Relaxed structures: Ru3Ni3Ge2Si2

Biaxial strain was applied to Ru3Ni3Ge2Si2 in the (010) plane. Positive strain is tensile. Indices refer to the conventional cell of the ordered crystal (Cm). The atoms and the rest of the lattice relaxed, so that the only stress is the imposed one.

Ru3Ni3Ge2Si2 (Cm), relaxed in r2SCAN+rVV10:
{"group": "Cm", "cell": {"a": 12.345, "b": 3.84, "c": 6.871, "beta": 123.39}, "sites": [["Ge", "2a", 0.0101, 0.5, 0.41], ["Ge", "2a", 0.1891, 0, 0.9021], ["Ni", "2a", 0.3034, 0, 0.3122], ["Ni", "2a", 0.3751, 0.5, 0.1974], ["Ni", "2a", 0.3754, 0, 0.7252], ["Ru", "2a", 0.1251, 0.5, 0.0485], ["Ru", "2a", 0.1273, 0, 0.3869], ["Ru", "2a", 0.2351, 0.5, 0.7538], ["Si", "2a", 0.2843, 0.5, 0.461], ["Si", "2a", 0.4752, 0.5, 0.9696]]}

Ru3Ni3Ge2Si2 (Cm), relaxed in HSE06:
{"group": "Cm", "cell": {"a": 12.342, "b": 3.826, "c": 6.867, "beta": 123.12}, "sites": [["Ge", "2a", 0.0108, 0.5, 0.4136], ["Ge", "2a", 0.1865, 0, 0.896], ["Ni", "2a", 0.3013, 0, 0.3073], ["Ni", "2a", 0.375, 0.5, 0.2], ["Ni", "2a", 0.3766, 0, 0.7222], ["Ru", "2a", 0.126, 0.5, 0.0486], ["Ru", "2a", 0.1278, 0, 0.3911], ["Ru", "2a", 0.2391, 0.5, 0.7563], ["Si", "2a", 0.28, 0.5, 0.4543], ["Si", "2a", 0.4769, 0.5, 0.9772]]}

Ru3Ni3Ge2Si2 (Cm), -1% biaxial strain in the (010) plane, relaxed in r2SCAN:
{"group": "Cm", "cell": {"a": 12.274, "b": 3.875, "c": 6.853, "beta": 123.54}, "sites": [["Ge", "2a", 0.3117, 0.5, 0.0992], ["Ge", "2a", 0.4899, 0, 0.5953], ["Ni", "2a", 0.1251, 0.5, 0.2737], ["Ni", "2a", 0.1251, 0, 0.8003], ["Ni", "2a", 0.1966, 0.5, 0.6873], ["Ru", "2a", 0.2649, 0, 0.2451], ["Ru", "2a", 0.3726, 0.5, 0.6126], ["Ru", "2a", 0.3752, 0, 0.9508], ["Si", "2a", 0.0244, 0, 0.0313], ["Si", "2a", 0.2146, 0, 0.5377]]}

Ru3Ni3Ge2Si2 (Cm), -1% biaxial strain in the (010) plane, relaxed in PBEsol:
{"group": "Cm", "cell": {"a": 12.192, "b": 3.893, "c": 6.751, "beta": 123.19}, "sites": [["Ge", "2a", 0.0093, 0.5, 0.3994], ["Ge", "2a", 0.1837, 0, 0.8928], ["Ni", "2a", 0.3017, 0, 0.309], ["Ni", "2a", 0.3757, 0, 0.7303], ["Ni", "2a", 0.3759, 0.5, 0.2026], ["Ru", "2a", 0.1246, 0.5, 0.0497], ["Ru", "2a", 0.1288, 0, 0.3927], ["Ru", "2a", 0.2352, 0.5, 0.7552], ["Si", "2a", 0.2891, 0.5, 0.4649], ["Si", "2a", 0.4759, 0.5, 0.9701]]}

Ru3Ni3Ge2Si2 (Cm), -1% biaxial strain in the (010) plane, relaxed in HSE06:
{"group": "Cm", "cell": {"a": 12.218, "b": 3.865, "c": 6.799, "beta": 123.12}, "sites": [["Ge", "2a", 0.3162, 0.5, 0.1083], ["Ge", "2a", 0.4893, 0, 0.5939], ["Ni", "2a", 0.1241, 0.5, 0.2758], ["Ni", "2a", 0.1247, 0, 0.7962], ["Ni", "2a", 0.199, 0.5, 0.6934], ["Ru", "2a", 0.261, 0, 0.2422], ["Ru", "2a", 0.3716, 0.5, 0.6068], ["Ru", "2a", 0.3744, 0, 0.9499], ["Si", "2a", 0.0226, 0, 0.0241], ["Si", "2a", 0.2171, 0, 0.5427]]}

Ru3Ni3Ge2Si2 (Cm), -0.5% biaxial strain in the (010) plane, relaxed in r2SCAN:
{"group": "Cm", "cell": {"a": 12.336, "b": 3.857, "c": 6.887, "beta": 123.54}, "sites": [["Ge", "2a", 0.0102, 0.5, 0.4082], ["Ge", "2a", 0.1896, 0, 0.9029], ["Ni", "2a", 0.3036, 0, 0.313], ["Ni", "2a", 0.3748, 0.5, 0.1978], ["Ni", "2a", 0.3751, 0, 0.7255], ["Ru", "2a", 0.125, 0.5, 0.0486], ["Ru", "2a", 0.1272, 0, 0.3864], ["Ru", "2a", 0.2351, 0.5, 0.754], ["Si", "2a", 0.2839, 0.5, 0.4609], ["Si", "2a", 0.4754, 0.5, 0.9694]]}

Ru3Ni3Ge2Si2 (Cm), -0.5% biaxial strain in the (010) plane, relaxed in PBEsol:
{"group": "Cm", "cell": {"a": 12.253, "b": 3.874, "c": 6.786, "beta": 123.19}, "sites": [["Ge", "2a", 0.3149, 0.5, 0.1048], ["Ge", "2a", 0.4905, 0, 0.5966], ["Ni", "2a", 0.1241, 0.5, 0.2708], ["Ni", "2a", 0.1242, 0, 0.7994], ["Ni", "2a", 0.1982, 0.5, 0.6906], ["Ru", "2a", 0.2647, 0, 0.2456], ["Ru", "2a", 0.3715, 0.5, 0.6085], ["Ru", "2a", 0.3752, 0, 0.951], ["Si", "2a", 0.0243, 0, 0.0295], ["Si", "2a", 0.2125, 0, 0.5367]]}

Ru3Ni3Ge2Si2 (Cm), -0.5% biaxial strain in the (010) plane, relaxed in HSE06:
{"group": "Cm", "cell": {"a": 12.28, "b": 3.845, "c": 6.834, "beta": 123.12}, "sites": [["Ge", "2a", 0.3148, 0.5, 0.1061], ["Ge", "2a", 0.4892, 0, 0.5897], ["Ni", "2a", 0.1238, 0.5, 0.2769], ["Ni", "2a", 0.1248, 0, 0.7981], ["Ni", "2a", 0.1989, 0.5, 0.6931], ["Ru", "2a", 0.2609, 0, 0.2429], ["Ru", "2a", 0.372, 0.5, 0.608], ["Ru", "2a", 0.3741, 0, 0.9507], ["Si", "2a", 0.0228, 0, 0.0235], ["Si", "2a", 0.2187, 0, 0.5444]]}

Ru3Ni3Ge2Si2 (Cm), +0.5% biaxial strain in the (010) plane, relaxed in r2SCAN:
{"group": "Cm", "cell": {"a": 12.46, "b": 3.819, "c": 6.956, "beta": 123.54}, "sites": [["Ge", "2a", 0.0104, 0.5, 0.4146], ["Ge", "2a", 0.1923, 0, 0.907], ["Ni", "2a", 0.304, 0, 0.3139], ["Ni", "2a", 0.3747, 0.5, 0.1942], ["Ni", "2a", 0.3755, 0, 0.7237], ["Ru", "2a", 0.1254, 0.5, 0.0477], ["Ru", "2a", 0.1267, 0, 0.3842], ["Ru", "2a", 0.2351, 0.5, 0.7524], ["Si", "2a", 0.281, 0.5, 0.4583], ["Si", "2a", 0.4749, 0.5, 0.9706]]}

Ru3Ni3Ge2Si2 (Cm), +0.5% biaxial strain in the (010) plane, relaxed in PBEsol:
{"group": "Cm", "cell": {"a": 12.376, "b": 3.836, "c": 6.854, "beta": 123.19}, "sites": [["Ge", "2a", 0.0097, 0.5, 0.4103], ["Ge", "2a", 0.1878, 0, 0.8996], ["Ni", "2a", 0.3023, 0, 0.3103], ["Ni", "2a", 0.3757, 0.5, 0.1969], ["Ni", "2a", 0.3763, 0, 0.7273], ["Ru", "2a", 0.1251, 0.5, 0.0481], ["Ru", "2a", 0.1281, 0, 0.3892], ["Ru", "2a", 0.2353, 0.5, 0.7528], ["Si", "2a", 0.2847, 0.5, 0.4607], ["Si", "2a", 0.4752, 0.5, 0.9715]]}

Ru3Ni3Ge2Si2 (Cm), +0.5% biaxial strain in the (010) plane, relaxed in HSE06:
{"group": "Cm", "cell": {"a": 12.404, "b": 3.806, "c": 6.902, "beta": 123.12}, "sites": [["Ge", "2a", 0.3122, 0.5, 0.1018], ["Ge", "2a", 0.4892, 0, 0.5829], ["Ni", "2a", 0.123, 0.5, 0.2788], ["Ni", "2a", 0.1251, 0, 0.8019], ["Ni", "2a", 0.1986, 0.5, 0.6923], ["Ru", "2a", 0.2608, 0, 0.2446], ["Ru", "2a", 0.3725, 0.5, 0.61], ["Ru", "2a", 0.3737, 0, 0.9518], ["Si", "2a", 0.0234, 0, 0.0222], ["Si", "2a", 0.2214, 0, 0.5469]]}

Ru3Ni3Ge2Si2 (Cm), +1% biaxial strain in the (010) plane, relaxed in r2SCAN:
{"group": "Cm", "cell": {"a": 12.522, "b": 3.8, "c": 6.991, "beta": 123.54}, "sites": [["Ge", "2a", 0.0104, 0.5, 0.4177], ["Ge", "2a", 0.1936, 0, 0.909], ["Ni", "2a", 0.3042, 0, 0.3142], ["Ni", "2a", 0.3747, 0.5, 0.1926], ["Ni", "2a", 0.3757, 0, 0.7227], ["Ru", "2a", 0.1255, 0.5, 0.0473], ["Ru", "2a", 0.1264, 0, 0.3832], ["Ru", "2a", 0.2351, 0.5, 0.7517], ["Si", "2a", 0.2796, 0.5, 0.457], ["Si", "2a", 0.4747, 0.5, 0.9712]]}

Ru3Ni3Ge2Si2 (Cm), +1% biaxial strain in the (010) plane, relaxed in PBEsol:
{"group": "Cm", "cell": {"a": 12.438, "b": 3.817, "c": 6.888, "beta": 123.19}, "sites": [["Ge", "2a", 0.3109, 0.5, 0.0983], ["Ge", "2a", 0.4902, 0, 0.5862], ["Ni", "2a", 0.1236, 0.5, 0.2737], ["Ni", "2a", 0.1244, 0, 0.8048], ["Ni", "2a", 0.1975, 0.5, 0.6894], ["Ru", "2a", 0.2647, 0, 0.248], ["Ru", "2a", 0.3722, 0.5, 0.612], ["Ru", "2a", 0.3747, 0, 0.9524], ["Si", "2a", 0.025, 0, 0.0281], ["Si", "2a", 0.2168, 0, 0.5406]]}

Ru3Ni3Ge2Si2 (Cm), +1% biaxial strain in the (010) plane, relaxed in r2SCAN+rVV10:
{"group": "Cm", "cell": {"a": 12.468, "b": 3.802, "c": 6.939, "beta": 123.4}, "sites": [["Ge", "2a", 0.3082, 0.5, 0.0936], ["Ge", "2a", 0.4897, 0, 0.5838], ["Ni", "2a", 0.1243, 0.5, 0.2764], ["Ni", "2a", 0.1251, 0, 0.8063], ["Ni", "2a", 0.1961, 0.5, 0.6869], ["Ru", "2a", 0.265, 0, 0.2479], ["Ru", "2a", 0.3732, 0.5, 0.6153], ["Ru", "2a", 0.3746, 0, 0.9523], ["Si", "2a", 0.0253, 0, 0.0292], ["Si", "2a", 0.2185, 0, 0.5416]]}

Ru3Ni3Ge2Si2 (Cm), +1% biaxial strain in the (010) plane, relaxed in HSE06:
{"group": "Cm", "cell": {"a": 12.465, "b": 3.787, "c": 6.937, "beta": 123.12}, "sites": [["Ge", "2a", 0.3108, 0.5, 0.0997], ["Ge", "2a", 0.4892, 0, 0.5796], ["Ni", "2a", 0.1227, 0.5, 0.2798], ["Ni", "2a", 0.1252, 0, 0.8037], ["Ni", "2a", 0.1984, 0.5, 0.6919], ["Ru", "2a", 0.2609, 0, 0.2454], ["Ru", "2a", 0.3729, 0.5, 0.6111], ["Ru", "2a", 0.3735, 0, 0.9522], ["Si", "2a", 0.0237, 0, 0.0218], ["Si", "2a", 0.2227, 0, 0.5481]]}

Ru3Ni3Ge2Si2 (Cm), +1% biaxial strain in the (010) plane, other dimensions held, relaxed in r2SCAN:
{"group": "Cm", "cell": {"a": 12.522, "b": 3.838, "c": 6.991, "beta": 123.54}, "sites": [["Ge", "2a", 0.0106, 0.5, 0.4149], ["Ge", "2a", 0.1938, 0, 0.9089], ["Ni", "2a", 0.3043, 0, 0.3147], ["Ni", "2a", 0.3747, 0.5, 0.1943], ["Ni", "2a", 0.3751, 0, 0.7236], ["Ru", "2a", 0.1256, 0.5, 0.0474], ["Ru", "2a", 0.1265, 0, 0.3835], ["Ru", "2a", 0.2352, 0.5, 0.7523], ["Si", "2a", 0.2793, 0.5, 0.4563], ["Si", "2a", 0.475, 0.5, 0.9709]]}

Ru3Ni3Ge2Si2 (Cm), +1% biaxial strain in the (010) plane, other dimensions held, relaxed in PBEsol:
{"group": "Cm", "cell": {"a": 12.438, "b": 3.855, "c": 6.888, "beta": 123.19}, "sites": [["Ge", "2a", 0.01, 0.5, 0.4106], ["Ge", "2a", 0.1896, 0, 0.9018], ["Ni", "2a", 0.3026, 0, 0.3112], ["Ni", "2a", 0.3756, 0.5, 0.1969], ["Ni", "2a", 0.3758, 0, 0.7273], ["Ru", "2a", 0.1252, 0.5, 0.0476], ["Ru", "2a", 0.1278, 0, 0.3884], ["Ru", "2a", 0.2353, 0.5, 0.7525], ["Si", "2a", 0.2828, 0.5, 0.4588], ["Si", "2a", 0.4753, 0.5, 0.9715]]}

Ru3Ni3Ge2Si2 (Cm), +1% biaxial strain in the (010) plane, other dimensions held, relaxed in HSE06:
{"group": "Cm", "cell": {"a": 12.465, "b": 3.826, "c": 6.937, "beta": 123.12}, "sites": [["Ge", "2a", 0.3106, 0.5, 0.0998], ["Ge", "2a", 0.489, 0, 0.5834], ["Ni", "2a", 0.1236, 0.5, 0.2786], ["Ni", "2a", 0.1253, 0, 0.802], ["Ni", "2a", 0.1983, 0.5, 0.6914], ["Ru", "2a", 0.2609, 0, 0.245], ["Ru", "2a", 0.3726, 0.5, 0.6107], ["Ru", "2a", 0.3735, 0, 0.9519], ["Si", "2a", 0.0233, 0, 0.022], ["Si", "2a", 0.223, 0, 0.5486]]}
